Relaxed structures: NiCu

Films of NiCu with (11-20) faces were cut to different thicknesses. Each has the bulk's composition, and bare surfaces. Indices refer to the conventional cell of the ordered crystal (R-3m). On the cubic axes of the simpler crystal in which Ni and Cu aren't told apart, (11-20) is of the type {110}. The in-plane lattice was held at the bulk's, and all atoms relaxed.

The (11-20) surface of NiCu (R-3m), 3.7 Å film, relaxed in PBEsol (Quantum ESPRESSO):
6
Lattice="4.3099 0.0003 0 -1.4154 4.0366 0 0 0 15.472" pbc="T T F"
Cu 2.155 0 6.524
Ni -0.708 2.018 6.612
Ni 0 0 7.736
Cu 1.447 2.018 7.736
Cu 2.155 0 8.948
Ni -0.708 2.018 8.86

The (11-20) surface of NiCu (R-3m), 4.9 Å film, relaxed in PBEsol (Quantum ESPRESSO):
8
Lattice="4.3099 0.0003 0 -1.4154 4.0366 0 0 0 16.708" pbc="T T F"
Cu 2.155 0 6.533
Ni -0.708 2.018 6.623
Ni 0 0 7.713
Cu 1.447 2.018 7.684
Cu 2.155 0 9.024
Ni -0.708 2.018 8.995
Ni 0 0 10.085
Cu 1.447 2.018 10.175
